Computed properties of ScAlPAs (Cc)

This crystal was derived from InAlPAs (Cc; itself made from InAs by substitution) by replacing In by Sc.

We optimised the atoms and lattice with plane-wave PBEsol in VASP, keeping the symmetry. For comparison we relaxed it with the machine-learned potential PET-OMat-S.

Computing times, on virtual CPUs of a shared server
Method | k-points | One run
PBEsol (VASP) | 5×5×4 | 1.9 min on 1 CPU
PET-OMat-S | n/a | under 1 s on 1 CPU
One run is the wall time to compute the 8-atom cell from scratch, at fixed geometry with those k-points, plus any analysis of its bands, orbitals and charges, which differs between methods.

The formation energy's elemental references include orthorhombic P. In PBEsol, the valence edge lies off the points of symmetry and was only roughly located, which at times puts the hole mass 10% or more off.

The crystal is monoclinic (Cc). Its primitive cell in JSON:
{"lattice_angstrom": [[-4.2145, -4.2372, -0.0304], [-4.2145, 4.2372, -0.0304], [4.1675, 0.0, -5.3171]], "species": ["Al", "Al", "P", "P", "As", "As", "Sc", "Sc"], "fractional": [[0.6245, 0.3856, 0.7495], [0.3856, 0.6245, 0.2495], [0.7252, 0.5022, 0.4987], [0.5022, 0.7252, 0.9987], [0.0009, 0.2738, 0.9996], [0.2738, 0.0009, 0.4996], [0.1245, 0.8634, 0.7521], [0.8634, 0.1245, 0.2521]]}

Sc has 2 As at 2.63 and 2 P at 2.55 Å; Al has 2 As at 2.46 to 2.47 and 2 P at 2.37 Å.

At 0 K, PET-OMat-S finds no imaginary vibration in a supercell of 64 atoms.

Property | PBEsol | PET-OMat-S
Band gap (eV) | 1.20 | n/a
Formation energy (eV/atom) | −0.630 | −0.684
Volume per atom (Å³) | 23.87 | 24.76
Bulk modulus (GPa) | n/a | 64
Harmonic-mean electron mass (m_e) | 2.072 | n/a
Harmonic-mean hole mass (m_e) | 1.14 | n/a

In PBEsol the gap is indirect; the valence edge is mainly As p and P p; the conduction edge is mainly Sc d.